Relaxed structures: Co2Pd3Ni2

In Co2Pd3Ni2, every Pd atom was replaced by Fe, In or Pt. Each began in the structure of Co2Pd3Ni2, and the atoms and the lattice relaxed within its symmetry.

Co2Fe3Ni2 (R3m), spin-polarized, relaxed in PBEsol:
{"group": "R3m", "cell": {"a": 2.448, "c": 42.074}, "sites": [["Co", "3a", 0, 0, 0.2866], ["Co", "3a", 0, 0, 0.4273], ["Fe", "3a", 0, 0, 0.0003], ["Fe", "3a", 0, 0, 0.1427], ["Fe", "3a", 0, 0, 0.7136], ["Ni", "3a", 0, 0, 0.5723], ["Ni", "3a", 0, 0, 0.8573]]}

Co2Fe3Ni2 (R3m), held on the lattice of Co2Pd3Ni2, spin-polarized, relaxed in PBEsol:
{"group": "R3m", "cell": {"a": 2.622, "c": 43.877}, "sites": [["Co", "3a", 0, 0, 0.571], ["Co", "3a", 0, 0, 0.7154], ["Fe", "3a", 0, 0, 0.0006], ["Fe", "3a", 0, 0, 0.2845], ["Fe", "3a", 0, 0, 0.8569], ["Ni", "3a", 0, 0, 0.1433], ["Ni", "3a", 0, 0, 0.4283]]}
